Relaxed structures: AgCd2GaS4

In AgCd2GaS4, every Cd atom was replaced by Zn or Hg. Each began in the structure of AgCd2GaS4, and the atoms and the lattice relaxed within its symmetry.

AgCd2GaS4 (Pmn21), relaxed in PBEsol (GPAW):
{"group": "Pmn2_1", "cell": {"a": 8.078, "b": 6.893, "c": 6.584}, "sites": [["Ag", "2a", 0, 0.6582, 0.4902], ["Cd", "4b", 0.2473, 0.8258, 0.987], ["Ga", "2a", 0, 0.3239, 0.9913], ["S", "2a", 0, 0.324, 0.6416], ["S", "2a", 0, 0.6384, 0.1099], ["S", "4b", 0.2379, 0.1744, 0.1044]]}

AgZn2GaS4 (Pmn21), held on the lattice of AgCd2GaS4, relaxed in PBEsol (GPAW):
{"group": "Pmn2_1", "cell": {"a": 8.078, "b": 6.893, "c": 6.584}, "sites": [["Ag", "2a", 0, 0.6586, 0.4844], ["Ga", "2a", 0, 0.3208, 0.991], ["S", "2a", 0, 0.3054, 0.6291], ["S", "2a", 0, 0.654, 0.0889], ["S", "4b", 0.2361, 0.1611, 0.1208], ["Zn", "4b", 0.2496, 0.8341, 0.9904]]}
